W2MoGe3 (Amm2)

W2MoGe3 was built from W2MoC3 (Amm2; itself made from WC by substitution) by replacing C by Ge.

Method
VASP relaxed the cell in r2SCAN, with PBE PAW potentials (Ge_d, Mo_sv, W_sv), a 520 eV cutoff, Gaussian smearing of 0.1 eV. A copy was also relaxed with PBEsol (VASP) and the machine-learned potential PET-OMat-S.

Computing times, on virtual CPUs of a shared server
Method | k-points | One run
r2SCAN (VASP) | 11×10×10 | not given
r2SCAN (GPAW) | 11×10×10 | 7.2 min on 8 CPUs
PBEsol (VASP) | 11×10×10 | not given
LAK (VASP) | 11×10×10 | not given
PET-OMat-S | n/a | under 1 s on 1 CPU
One run is the wall time to compute the 6-atom cell from scratch, at fixed geometry with those k-points, plus any analysis of its bands, orbitals and charges, which differs between methods.

The density of states is a broadened average over interpolated bands, and can be 20% or more from the value at the Fermi level itself.

Structure
The crystal is orthorhombic, Amm2 (No. 38), with a = 3.554 Å, b = 3.210 Å, c = 16.689 Å. Its sites are Ge 2b (1/2, 0, 0.5555), 2b (1/2, 0, 0.2229), 2b (1/2, 0, 0.8884); Mo 2a (0, 0, 0.3334); W 2a (0, 0, 0.0000), 2a (0, 0, 0.6664).

Properties
Formation energy (eV/atom): r2SCAN gives 0.152, PBEsol gives 0.062, PET-OMat-S gives 0.143
Volume per atom (Å³): r2SCAN gives 15.87, PBEsol gives 15.60, PET-OMat-S gives 15.94
Bulk modulus (GPa): PET-OMat-S gives 200
Density of states at E_F (states/eV per atom): r2SCAN gives 0.30, PBEsol gives 0.32

It has no band gap in r2SCAN, and the states at the Fermi level are mainly W d and Mo d.

Stability
At 0 K, PET-OMat-S finds no imaginary vibration in a supercell of 48 atoms. In r2SCAN it is unstable against its elements.